Relaxed structures: Cu3Se2

In Cu3Se2, every Cu atom was replaced by Mn, Zn or Au. Each began in the structure of Cu3Se2, and the atoms and the lattice relaxed within its symmetry.

Cu3Se2 (P4mm), relaxed in PBE (CP2K):
{"group": "P4mm", "cell": {"a": 3.878, "c": 5.788}, "sites": [["Cu", "1a", 0, 0, 0.3008], ["Cu", "2c", 0, 0.5, 0.9836], ["Se", "1a", 0, 0, 0.7231], ["Se", "1b", 0.5, 0.5, 0.2789]]}

Mn3Se2 (P4mm), spin-polarized, relaxed in PBE (CP2K) (doubtful):
{"group": "P4mm", "cell": {"a": 3.744, "c": 6.283}, "sites": [["Mn", "1a", 0, 0, 0.3166], ["Mn", "2c", 0, 0.5, 0.9812], ["Se", "1a", 0, 0, 0.7261], ["Se", "1b", 0.5, 0.5, 0.2649]]}

Zn3Se2 (P4mm), unstable to distortion according to a learned potential, relaxed in PBE (CP2K) (doubtful: it relaxed to a cell whose proportions differ from the given one's by over 8%):
{"group": "P4mm", "cell": {"a": 4.093, "c": 9.6}, "sites": [["Se", "1a", 0, 0, 0.8074], ["Se", "1b", 0.5, 0.5, 0.1213], ["Zn", "1a", 0, 0, 0.4128], ["Zn", "2c", 0, 0.5, 0.9643]]}

Au3Se2 (started in P4mm), unstable to distortion according to a learned potential, relaxed in PBE (CP2K):
{"group": "Cmm2", "cell": {"a": 5.847, "b": 5.848, "c": 6.427}, "sites": [["Au", "2a", 0, 0, 0.2985], ["Au", "4c", 0.25, 0.25, 0.9712], ["Se", "2a", 0, 0, 0.7103], ["Se", "2b", 0, 0.5, 0.3188]]}

Au3Se2 (Cmm2), held on the lattice of Cu3Se2, relaxed in PBEsol (VASP):
{"group": "Cmm2", "cell": {"a": 5.343, "b": 5.349, "c": 5.672}, "sites": [["Au", "2a", 0, 0, 0.7181], ["Au", "4c", 0.25, 0.25, 0.0421], ["Se", "2a", 0, 0, 0.3128], ["Se", "2b", 0, 0.5, 0.615]]}

Au3Se2 (Cmm2), held on the lattice of Cu3Se2, relaxed in PBE (CP2K):
{"group": "Cmm2", "cell": {"a": 5.486, "b": 5.488, "c": 5.778}, "sites": [["Au", "2a", 0, 0, 0.285], ["Au", "4c", 0.25, 0.25, 0.9606], ["Se", "2a", 0, 0, 0.6917], ["Se", "2b", 0, 0.5, 0.372]]}
